Monoclinic Cs2K2Zn4Sb3P from first principles

This crystal was derived from CsKZn2As2 (P-3m1) by replacing As by Sb, then replacing 25% of the Sb by P in an ordered pattern.

Method
Structure relaxed by r2SCAN in the program VASP. Also run on that structure: the hybrid HSE06 (VASP). Relaxed separately: PBEsol (VASP).

Computing times, on virtual CPUs of a shared Intel Xeon server
Method | k-points | One run
r2SCAN (VASP) | 6×6×6 | 8 min on 16 CPUs
PBEsol (VASP) | 6×6×6 | 3 min on 8 CPUs
HSE06 (VASP) | 3×3×3 | 13 min on 16 CPUs
One run is the wall time to compute the 12-atom cell from scratch, at fixed geometry with those k-points, plus any analysis of its bands, orbitals and charges, which differs between methods.

Spin-orbit coupling is left out of the properties listed below, though the crystal holds Sb. The formation energy's elemental references include orthorhombic P.

Structure
The crystal is monoclinic (Cm). Its primitive cell in fractional coordinates:
a, b, c = 4.435, 7.69, 12.104 Å; α, β, γ = 108.54°, 100.55°, 90°
K 0.2515 0.2483 0.5031
K 0.7528 0.7575 0.5056
Zn 0.6343 0.9689 0.2687
Zn 0.1362 0.4708 0.2724
Zn 0.3649 0.053 0.7299
Zn 0.8654 0.5066 0.7308
P 0.8653 0.1974 0.7306
Sb 0.367 0.6988 0.734
Sb 0.1321 0.7998 0.2642
Sb 0.6351 0.3028 0.2702
Cs 0.9976 0.0055 0.9952
Cs 0.4978 0.4907 0.9956

Stability
At 0 K, the machine-learned potential PET-MAD-S 1.6 finds no imaginary vibration in a supercell of 24 atoms. Its r2SCAN energy of mixing from CsKZn2Sb2 and CsKZn2P2 in the P-3m1 structure is +26 meV/atom.

Properties
Property | Method and value
Band gap (eV) | r2SCAN gives 0.41, HSE06 gives 0.81, PBEsol gives 0.09
Formation energy (eV/atom) | r2SCAN gives −0.498, PBEsol gives −0.356
Volume per atom (Å³) | r2SCAN gives 32.00, PBEsol gives 31.12
Harmonic-mean electron mass (m_e) | r2SCAN gives 0.090

In r2SCAN the gap is direct in this ordered cell; the valence edge is mainly Sb p and Zn p; the conduction edge is mainly Zn s and P s.